Relaxed structures: TiO2

Films of TiO2 with (010) faces were cut to different thicknesses. Each has the bulk's composition, and bare surfaces. The in-plane lattice was held at the bulk's, and all atoms relaxed.

The (010) surface of TiO2 (Pnma), 3.7 Å film, relaxed in PBEsol (Quantum ESPRESSO):
12
Lattice="9.0337 0 0 0 5.8971 0 0 0 14.8657" pbc="T T F"
O 4.414 0.021 6.205
O 0.103 2.969 6.205
O 7.121 0.923 7.245
O 6.43 3.871 7.245
Ti 7.736 2.627 7.321
Ti 5.814 5.576 7.321
Ti 3.219 0.322 7.545
Ti 1.297 3.27 7.545
O 2.604 2.026 7.621
O 1.913 4.974 7.621
O 8.931 2.928 8.661
O 4.619 5.876 8.661

The (010) surface of TiO2 (Pnma), 5.6 Å film, relaxed in PBEsol (Quantum ESPRESSO):
18
Lattice="9.0337 0 0 0 5.8971 0 0 0 16.7314" pbc="T T F"
O 6.614 1.631 5.884
O 6.937 4.58 5.884
Ti 6.162 0.094 6.711
Ti 7.388 3.042 6.711
O 0.147 2.851 6.91
O 4.37 5.799 6.91
O 6.905 0.236 8.366
O 2.157 1.22 8.366
Ti 1.227 2.767 8.366
O 6.645 3.185 8.366
O 2.36 4.169 8.366
Ti 3.29 5.715 8.366
O 0.147 2.851 9.821
O 4.37 5.799 9.821
Ti 6.162 0.094 10.021
Ti 7.388 3.042 10.021
O 6.614 1.631 10.847
O 6.937 4.58 10.847

The (010) surface of TiO2 (Pnma), 7.5 Å film, relaxed in PBEsol (Quantum ESPRESSO):
24
Lattice="9.0337 0 0 0 5.8971 0 0 0 18.5971" pbc="T T F"
O 6.807 1.423 6.291
O 6.744 4.372 6.291
O 4.055 0.009 6.413
O 0.462 2.958 6.413
Ti 7.722 2.918 6.744
Ti 5.828 5.866 6.744
Ti 3.318 0.005 8.118
O 2.253 1.48 8.1
Ti 1.199 2.954 8.118
O 2.263 4.428 8.1
O 8.155 2.919 8.505
O 5.395 5.868 8.505
O 3.638 0.029 10.092
O 0.878 2.978 10.092
O 6.77 1.469 10.497
Ti 7.834 2.943 10.48
O 6.78 4.417 10.497
Ti 5.716 5.892 10.48
Ti 3.206 0.031 11.853
Ti 1.311 2.979 11.853
O 8.571 2.94 12.185
O 4.979 5.888 12.185
O 2.29 1.525 12.306
O 2.227 4.474 12.306
